Relaxed structures: GeSi5N8

One point defect at a time was put into GeSi5N8: N vacancy (next to 1 Ge and 2 Si); N vacancy (next to 3 Si); Si vacancy (site 2 of 2). The perfect cell has 28 atoms. Its lattice was held, and the atoms relaxed.

A neutral N vacancy (next to 1 Ge and 2 Si) in GeSi5N8 (I-4), 28-atom cell, spin-polarized, relaxed in PBEsol (VASP):
27
Lattice="0 -6.5002 0 -6.5002 0 0 0 0 -6.5467" pbc="T T T"
Si -6.485 -6.489 -6.524
N -5.027 -3.478 -5.972
N -1.452 -3.027 -5.987
Si -2.442 -1.604 -5.79
Si -4.023 -4.883 -5.717
N -5.049 -6.3 -5.509
N -1.407 -0.207 -5.525
Ge -6.492 -3.27 -4.883
N -3.425 -1.901 -4.37
N -3.058 -4.736 -4.229
Si -1.603 -5.746 -4.066
Si -4.812 -0.868 -4.115
N -0.153 -4.781 -3.786
N -6.283 -1.765 -3.827
Si -3.222 -3.257 -3.277
N -1.862 -0.214 -2.674
Si -0.832 -1.591 -2.433
Si -5.655 -4.846 -2.338
N -4.661 -3.411 -2.272
N -1.805 -3.046 -2.267
Ge -3.54 -6.421 -1.795
N -6.253 -1.368 -1.05
N -0.215 -5.067 -0.976
Si -1.643 -4.057 -0.831
Si -4.857 -2.438 -0.823
N -3.03 -5.029 -0.572
N -3.486 -1.423 -0.624

A neutral Si vacancy (site 2 of 2) in GeSi5N8 (I-4), 28-atom cell, spin-polarized, relaxed in PBEsol (VASP):
{"group": "P-4", "cell": {"a": 6.5, "c": 6.547}, "sites": [["Ge", "2g", 0, 0.5, 0.2451], ["N", "4h", 0.0222, 0.2657, 0.4021], ["N", "4h", 0.0232, 0.2537, 0.8428], ["N", "4h", 0.2282, 0.5443, 0.0857], ["N", "4h", 0.2897, 0.5431, 0.6528], ["Si", "1d", 0.5, 0.5, 0.5], ["Si", "4h", 0.1225, 0.7522, 0.6274], ["Si", "4h", 0.2439, 0.3899, 0.8684]]}
